Relaxed structures: C4OS5

In C4OS5 at 2 GPa, every O atom was replaced by Se or Te. Each began in the structure of C4OS5, and the atoms and the lattice relaxed at 2 GPa within its symmetry.

C4OS5 (Pc), at 2 GPa, relaxed in r2SCAN+D3(BJ) (our DFT code):
{"group": "Pc", "cell": {"a": 3.727, "b": 10.338, "c": 8.548, "beta": 102.07}, "sites": [["C", "2a", 0.3768, 0.3204, 0.5825], ["C", "2a", 0.4199, 0.1966, 0.6371], ["C", "2a", 0.8115, 0.3374, 0.8597], ["C", "2a", 0.979, 0.183, 0.3624], ["O", "2a", 0.0241, 0.3741, 0.9773], ["S", "2a", 0.1087, 0.3427, 0.3948], ["S", "2a", 0.1867, 0.0786, 0.5135], ["S", "2a", 0.5971, 0.4425, 0.7011], ["S", "2a", 0.6852, 0.1712, 0.8253], ["S", "2a", 0.6857, 0.1387, 0.2001]]}

C4OS5 (Pc), at 2 GPa, relaxed in r2SCAN+D3(BJ)-ATM+SOC (our DFT code):
{"group": "Pc", "cell": {"a": 3.738, "b": 10.368, "c": 8.569, "beta": 102.2}, "sites": [["C", "2a", 0.3765, 0.3202, 0.5825], ["C", "2a", 0.42, 0.1969, 0.6371], ["C", "2a", 0.811, 0.3375, 0.8593], ["C", "2a", 0.9795, 0.1829, 0.3627], ["O", "2a", 0.0232, 0.3743, 0.9767], ["S", "2a", 0.1083, 0.3423, 0.3951], ["S", "2a", 0.1873, 0.0791, 0.5138], ["S", "2a", 0.5964, 0.4422, 0.7009], ["S", "2a", 0.6856, 0.1717, 0.825], ["S", "2a", 0.687, 0.1384, 0.2007]]}

C4SeS5 (Pc), at 2 GPa, relaxed in r2SCAN+D3(BJ) (our DFT code):
{"group": "Pc", "cell": {"a": 3.796, "b": 10.699, "c": 8.812, "beta": 102.2}, "sites": [["C", "2a", 0.3606, 0.3067, 0.5787], ["C", "2a", 0.4086, 0.1863, 0.6296], ["C", "2a", 0.7877, 0.3192, 0.8449], ["C", "2a", 0.9808, 0.1735, 0.3617], ["S", "2a", 0.0916, 0.3307, 0.3971], ["S", "2a", 0.186, 0.0722, 0.5082], ["S", "2a", 0.5857, 0.4203, 0.7006], ["S", "2a", 0.6785, 0.1636, 0.8115], ["S", "2a", 0.7009, 0.1288, 0.2032], ["Se", "2a", 0.0945, 0.3686, 0.0183]]}

C4SeS5 (Pc), at 2 GPa, relaxed in rVV10 (our DFT code):
{"group": "Pc", "cell": {"a": 3.818, "b": 10.726, "c": 8.833, "beta": 102.02}, "sites": [["C", "2a", 0.3617, 0.3065, 0.5786], ["C", "2a", 0.4073, 0.1858, 0.6294], ["C", "2a", 0.7891, 0.3187, 0.8459], ["C", "2a", 0.9786, 0.1734, 0.3606], ["S", "2a", 0.0922, 0.3317, 0.3962], ["S", "2a", 0.1828, 0.0709, 0.5078], ["S", "2a", 0.5888, 0.4209, 0.7007], ["S", "2a", 0.6775, 0.1621, 0.8124], ["S", "2a", 0.697, 0.1293, 0.2013], ["Se", "2a", 0.0998, 0.3678, 0.0209]]}

C4SeS5 (Pc), at 2 GPa, relaxed in r2SCAN+D3(BJ)-ATM+SOC (our DFT code):
{"group": "Pc", "cell": {"a": 3.809, "b": 10.734, "c": 8.832, "beta": 102.35}, "sites": [["C", "2a", 0.3604, 0.3065, 0.5786], ["C", "2a", 0.4088, 0.1865, 0.6296], ["C", "2a", 0.7873, 0.3193, 0.8447], ["C", "2a", 0.9812, 0.1735, 0.362], ["S", "2a", 0.0912, 0.3302, 0.3973], ["S", "2a", 0.1867, 0.0727, 0.5084], ["S", "2a", 0.5851, 0.4198, 0.7003], ["S", "2a", 0.6789, 0.1641, 0.8113], ["S", "2a", 0.702, 0.1286, 0.2036], ["Se", "2a", 0.0934, 0.3689, 0.0179]]}

C4SeS5 (Pc), at 2 GPa, relaxed in HSE06+D3 (VASP):
{"group": "Pc", "cell": {"a": 3.901, "b": 10.754, "c": 8.821, "beta": 103.42}, "sites": [["C", "2a", 0.3585, 0.3063, 0.5782], ["C", "2a", 0.4092, 0.1872, 0.6303], ["C", "2a", 0.786, 0.3203, 0.8433], ["C", "2a", 0.9826, 0.1729, 0.3631], ["S", "2a", 0.0866, 0.3282, 0.3972], ["S", "2a", 0.1889, 0.0738, 0.5095], ["S", "2a", 0.5823, 0.4191, 0.6991], ["S", "2a", 0.6818, 0.1667, 0.8116], ["S", "2a", 0.7066, 0.1273, 0.2045], ["Se", "2a", 0.0923, 0.3705, 0.0169]]}

C4TeS5 (Pc), at 2 GPa, relaxed in r2SCAN+D3(BJ) (our DFT code):
{"group": "Pc", "cell": {"a": 3.927, "b": 8.829, "c": 10.656, "beta": 100.12}, "sites": [["C", "2a", 0.1559, 0.3239, 0.5933], ["C", "2a", 0.1854, 0.1706, 0.6076], ["C", "2a", 0.3879, 0.2289, 0.3974], ["C", "2a", 0.9708, 0.2648, 0.8066], ["S", "2a", 0.0108, 0.4214, 0.7136], ["S", "2a", 0.0663, 0.0952, 0.742], ["S", "2a", 0.2729, 0.4003, 0.4588], ["S", "2a", 0.3332, 0.071, 0.4895], ["S", "2a", 0.5166, 0.2181, 0.2586], ["Te", "2a", 0.8674, 0.2744, 0.9866]]}

C4TeS5 (Pc), at 2 GPa, relaxed in rVV10 (our DFT code):
{"group": "Pc", "cell": {"a": 3.922, "b": 8.892, "c": 10.716, "beta": 99.74}, "sites": [["C", "2a", 0.157, 0.3235, 0.5934], ["C", "2a", 0.1854, 0.1707, 0.6074], ["C", "2a", 0.3897, 0.2287, 0.3961], ["C", "2a", 0.9674, 0.2643, 0.8074], ["S", "2a", 0.0081, 0.4217, 0.714], ["S", "2a", 0.0619, 0.0943, 0.742], ["S", "2a", 0.2755, 0.4008, 0.4584], ["S", "2a", 0.3349, 0.0702, 0.4887], ["S", "2a", 0.5159, 0.2172, 0.2559], ["Te", "2a", 0.8715, 0.2741, 0.9905]]}

C4TeS5 (Pc), at 2 GPa, relaxed in r2SCAN+D3(BJ)-ATM+SOC (our DFT code):
{"group": "Pc", "cell": {"a": 3.952, "b": 8.839, "c": 10.669, "beta": 100.21}, "sites": [["C", "2a", 0.1557, 0.3237, 0.5933], ["C", "2a", 0.1854, 0.1707, 0.6075], ["C", "2a", 0.3881, 0.2293, 0.3979], ["C", "2a", 0.9708, 0.2643, 0.806], ["S", "2a", 0.0106, 0.4209, 0.7133], ["S", "2a", 0.0666, 0.0951, 0.7416], ["S", "2a", 0.2727, 0.4004, 0.4592], ["S", "2a", 0.3336, 0.0714, 0.4897], ["S", "2a", 0.5174, 0.2186, 0.2596], ["Te", "2a", 0.8663, 0.2739, 0.9858]]}
